Relaxed structures: TlInSeTe

Biaxial strain was applied to TlInSeTe in the (010) plane. Positive strain is tensile. Indices refer to the conventional cell of the ordered crystal (Ima2). On the tetragonal axes of the simpler crystal in which Se and Te aren't told apart, (010) is of the type {100}. The atoms and the rest of the lattice relaxed, so that the only stress is the imposed one.

TlInSeTe (Ima2), -2% biaxial strain in the (010) plane, relaxed in PBEsol (GPAW):
{"group": "Ima2", "cell": {"a": 6.797, "b": 8.367, "c": 8.04}, "sites": [["In", "4a", 0, 0, 0.2403], ["Se", "4b", 0.25, 0.6732, 0.5704], ["Te", "4b", 0.25, 0.1874, 0.4376], ["Tl", "4a", 0, 0, 0.7517]]}

TlInSeTe (Ima2), -1% biaxial strain in the (010) plane, relaxed in PBEsol (GPAW):
{"group": "Ima2", "cell": {"a": 6.866, "b": 8.286, "c": 8.122}, "sites": [["In", "4a", 0, 0, 0.7404], ["Se", "4b", 0.25, 0.1731, 0.5721], ["Te", "4b", 0.25, 0.6869, 0.4367], ["Tl", "4a", 0, 0, 0.2508]]}

TlInSeTe (Ima2), +1% biaxial strain in the (010) plane, relaxed in PBEsol (GPAW):
{"group": "Ima2", "cell": {"a": 7.005, "b": 8.143, "c": 8.286}, "sites": [["In", "4a", 0, 0, 0.241], ["Se", "4b", 0.25, 0.6728, 0.5762], ["Te", "4b", 0.25, 0.1863, 0.4345], ["Tl", "4a", 0, 0, 0.7484]]}

TlInSeTe (Ima2), +2% biaxial strain in the (010) plane, relaxed in PBEsol (GPAW):
{"group": "Ima2", "cell": {"a": 7.074, "b": 8.076, "c": 8.368}, "sites": [["In", "4a", 0, 0, 0.7416], ["Se", "4b", 0.25, 0.1727, 0.5787], ["Te", "4b", 0.25, 0.6864, 0.4332], ["Tl", "4a", 0, 0, 0.2465]]}

TlInSeTe (Ima2), +2% biaxial strain in the (010) plane, other dimensions held, relaxed in PBEsol (GPAW):
{"group": "Ima2", "cell": {"a": 7.074, "b": 8.213, "c": 8.368}, "sites": [["In", "4a", 0, 0, 0.7415], ["Se", "4b", 0.25, 0.1702, 0.5787], ["Te", "4b", 0.25, 0.6849, 0.4322], ["Tl", "4a", 0, 0, 0.2477]]}
